Relaxed structures: Y5AuSe4

In Y5AuSe4, one Y atom in 20 (next to 2 Au and 4 Se) was replaced by Zr or La. All runs used one cell of 40 atoms, in which the atoms and the lattice relaxed.

Y5AuSe4 (I4/m), relaxed in PBEsol (our DFT code):
{"group": "I4/m", "cell": {"a": 9.037, "c": 5.754}, "sites": [["Au", "2b", 0, 0, 0.5], ["Se", "8h", 0.0978, 0.3027, 0], ["Y", "2a", 0, 0, 0], ["Y", "8h", 0.1016, 0.2995, 0.5]]}

Y5AuSe4 (I4/m), relaxed in vdW-DF2 (VASP):
{"group": "I4/m", "cell": {"a": 9.43, "c": 5.98}, "sites": [["Au", "2b", 0, 0, 0.5], ["Se", "8h", 0.0964, 0.3041, 0], ["Y", "2a", 0, 0, 0], ["Y", "8h", 0.0991, 0.2938, 0.5]]}

Y5AuSe4 (I4/m), relaxed in HSE06 (our DFT code):
{"group": "I4/m", "cell": {"a": 9.149, "c": 5.818}, "sites": [["Au", "2b", 0, 0, 0.5], ["Se", "8h", 0.0962, 0.3045, 0], ["Y", "2a", 0, 0, 0], ["Y", "8h", 0.0996, 0.295, 0.5]]}

Zr substituting for Y (next to 2 Au and 4 Se) in Y5AuSe4 (I4/m), 1 in 20, relaxed in r2SCAN (our DFT code):
{"group": "I4/m", "cell": {"a": 12.938, "c": 11.61}, "sites": [["Au", "4c", 0, 0.5, 0], ["Au", "4e", 0, 0, 0.243], ["Se", "8h", 0.1011, 0.8048, 0], ["Se", "8h", 0.1027, 0.7996, 0.5], ["Se", "16i", 0.1043, 0.2998, 0.2501], ["Y", "2b", 0, 0, 0.5], ["Y", "4d", 0, 0.5, 0.25], ["Y", "8h", 0.0974, 0.3021, 0], ["Y", "8h", 0.1, 0.3043, 0.5], ["Y", "16i", 0.0969, 0.8034, 0.2493], ["Zr", "2a", 0, 0, 0]]}

Zr substituting for Y (next to 2 Au and 4 Se) in Y5AuSe4 (I4/m), 1 in 20, relaxed in PBEsol (our DFT code):
{"group": "I4/m", "cell": {"a": 12.743, "c": 11.472}, "sites": [["Au", "4c", 0, 0.5, 0], ["Au", "4e", 0, 0, 0.2433], ["Se", "8h", 0.0996, 0.8051, 0], ["Se", "8h", 0.101, 0.7991, 0.5], ["Se", "16i", 0.1028, 0.2998, 0.25], ["Y", "2b", 0, 0, 0.5], ["Y", "4d", 0, 0.5, 0.25], ["Y", "8h", 0.0987, 0.2984, 0], ["Y", "8h", 0.1021, 0.3007, 0.5], ["Y", "16i", 0.0984, 0.7999, 0.2497], ["Zr", "2a", 0, 0, 0]]}

Zr substituting for Y (next to 2 Au and 4 Se) in Y5AuSe4 (I4/m), 1 in 20, relaxed in vdW-DF2 (VASP):
{"group": "I4/m", "cell": {"a": 13.3, "c": 11.917}, "sites": [["Au", "4c", 0, 0.5, 0], ["Au", "4e", 0, 0, 0.2442], ["Se", "8h", 0.1014, 0.8041, 0], ["Se", "8h", 0.1028, 0.7996, 0.5], ["Se", "16i", 0.1042, 0.2998, 0.2501], ["Y", "2b", 0, 0, 0.5], ["Y", "4d", 0, 0.5, 0.25], ["Y", "8h", 0.0972, 0.3021, 0], ["Y", "8h", 0.0995, 0.3044, 0.5], ["Y", "16i", 0.0968, 0.8036, 0.2493], ["Zr", "2a", 0, 0, 0]]}

Zr substituting for Y (next to 2 Au and 4 Se) in Y5AuSe4 (I4/m), 1 in 20, relaxed in HSE06 (our DFT code):
{"group": "I4/m", "cell": {"a": 12.899, "c": 11.585}, "sites": [["Au", "4c", 0, 0.5, 0], ["Au", "4e", 0, 0, 0.2427], ["Se", "8h", 0.1009, 0.8051, 0], ["Se", "8h", 0.1028, 0.7995, 0.5], ["Se", "16i", 0.1044, 0.2997, 0.2501], ["Y", "2b", 0, 0, 0.5], ["Y", "4d", 0, 0.5, 0.25], ["Y", "8h", 0.0978, 0.3014, 0], ["Y", "8h", 0.1005, 0.3038, 0.5], ["Y", "16i", 0.0972, 0.8028, 0.2493], ["Zr", "2a", 0, 0, 0]]}

La substituting for Y (next to 2 Au and 4 Se) in Y5AuSe4 (I4/m), 1 in 20, relaxed in r2SCAN (our DFT code):
{"group": "I4/m", "cell": {"a": 13.019, "c": 11.675}, "sites": [["Au", "4c", 0, 0.5, 0], ["Au", "4e", 0, 0, 0.2537], ["La", "2a", 0, 0, 0], ["Se", "8h", 0.1052, 0.8007, 0.5], ["Se", "8h", 0.1068, 0.7943, 0], ["Se", "16i", 0.1033, 0.2997, 0.25], ["Y", "2b", 0, 0, 0.5], ["Y", "4d", 0, 0.5, 0.25], ["Y", "8h", 0.0944, 0.3025, 0.5], ["Y", "8h", 0.0975, 0.3035, 0], ["Y", "16i", 0.0983, 0.8022, 0.2508]]}

La substituting for Y (next to 2 Au and 4 Se) in Y5AuSe4 (I4/m), 1 in 20, relaxed in PBEsol (our DFT code):
{"group": "I4/m", "cell": {"a": 12.825, "c": 11.525}, "sites": [["Au", "4c", 0, 0.5, 0], ["Au", "4e", 0, 0, 0.2535], ["La", "2a", 0, 0, 0], ["Se", "8h", 0.1039, 0.8008, 0.5], ["Se", "8h", 0.1051, 0.7941, 0], ["Se", "16i", 0.1018, 0.2996, 0.25], ["Y", "2b", 0, 0, 0.5], ["Y", "4d", 0, 0.5, 0.25], ["Y", "8h", 0.0958, 0.2987, 0.5], ["Y", "8h", 0.0993, 0.2997, 0], ["Y", "16i", 0.0999, 0.7985, 0.2506]]}

La substituting for Y (next to 2 Au and 4 Se) in Y5AuSe4 (I4/m), 1 in 20, relaxed in vdW-DF2 (VASP):
{"group": "I4/m", "cell": {"a": 13.381, "c": 11.989}, "sites": [["Au", "4c", 0, 0.5, 0], ["Au", "4e", 0, 0, 0.2548], ["La", "2a", 0, 0, 0], ["Se", "8h", 0.105, 0.8005, 0.5], ["Se", "8h", 0.1067, 0.7939, 0], ["Se", "16i", 0.1032, 0.2998, 0.2499], ["Y", "2b", 0, 0, 0.5], ["Y", "4d", 0, 0.5, 0.25], ["Y", "8h", 0.0944, 0.3026, 0.5], ["Y", "8h", 0.0975, 0.3038, 0], ["Y", "16i", 0.0982, 0.8028, 0.2508]]}

La substituting for Y (next to 2 Au and 4 Se) in Y5AuSe4 (I4/m), 1 in 20, relaxed in HSE06 (our DFT code):
{"group": "I4/m", "cell": {"a": 12.98, "c": 11.658}, "sites": [["Au", "4c", 0, 0.5, 0], ["Au", "4e", 0, 0, 0.2541], ["La", "2a", 0, 0, 0], ["Se", "8h", 0.1052, 0.8006, 0.5], ["Se", "8h", 0.1067, 0.7942, 0], ["Se", "16i", 0.1034, 0.2995, 0.25], ["Y", "2b", 0, 0, 0.5], ["Y", "4d", 0, 0.5, 0.25], ["Y", "8h", 0.0949, 0.3019, 0.5], ["Y", "8h", 0.0981, 0.3027, 0], ["Y", "16i", 0.0987, 0.8015, 0.2506]]}
